Crystal record: Rh4IrPtAl6 (P4/mmm)

This crystal was built from Ru4CoPtAl6 (P4/mmm; itself made from RuAl by substitution) by replacing Ru by Rh, then replacing Co by Ir.

The geometry is from PBEsol (VASP, 450 eV cutoff) under symmetry constraints. Values from the machine-learned potential PET-OMat-S follow a separate relaxation.

Computing times, on virtual CPUs of a shared Intel Xeon server
Method | k-points | One run
PBEsol (VASP) | 12×12×2 | 2.4 min on 2 CPUs
r2SCAN (VASP) | 12×12×2 | 8.1 min on 6 CPUs
PET-OMat-S | n/a | under 1 s on 1 CPU
One run is the wall time to compute the 12-atom cell from scratch, at fixed geometry with those k-points, plus any analysis of its bands, orbitals and charges, which differs between methods.

The density of states is a broadened average over interpolated bands, and can be 20% or more from the value at the Fermi level itself.

The crystal is tetragonal (P4/mmm). Its primitive cell in extended XYZ format, in Å:
12
Lattice="-2.9488 0 0 0 -2.9488 0 0 0 18.4791" pbc="T T T"
Al 0 0 10.893
Al 0 0 13.932
Al 0 0 16.946
Al 0 0 1.533
Al 0 0 4.547
Al 0 0 7.586
Ir -1.474 -1.474 0
Rh -1.474 -1.474 12.428
Rh -1.474 -1.474 15.459
Rh -1.474 -1.474 3.02
Rh -1.474 -1.474 6.051
Pt -1.474 -1.474 9.24

At 0 K, PET-OMat-S finds no imaginary vibration in a supercell of 48 atoms.

Formation energy (eV/atom): PBEsol gives −1.037, PET-OMat-S gives −1.031
Volume per atom (Å³): PBEsol gives 13.39, PET-OMat-S gives 13.76
Bulk modulus (GPa): PET-OMat-S gives 193
Density of states within 0.4 eV of E_F (states/eV per atom): PBEsol gives 0.31

It has no band gap in PBEsol.